Relaxed structures: SnS

In SnS, every Sn atom was replaced by Ge or Pb. Each began in the structure of SnS, and the atoms and the lattice relaxed within its symmetry.

GeS (Cmcm), unstable to distortion according to a learned potential, relaxed in rev-vdW-DF2 (VASP):
{"group": "Cmcm", "cell": {"a": 3.866, "b": 10.797, "c": 3.865}, "sites": [["Ge", "4c", 0, 0.1338, 0.75], ["S", "4c", 0, 0.3549, 0.75]]}

PbS (Cmcm), held on the lattice of SnS, relaxed in rev-vdW-DF2 (VASP):
{"group": "Cmcm", "cell": {"a": 4.085, "b": 11.515, "c": 4.1}, "sites": [["Pb", "4c", 0, 0.1234, 0.25], ["S", "4c", 0, 0.3585, 0.25]]}
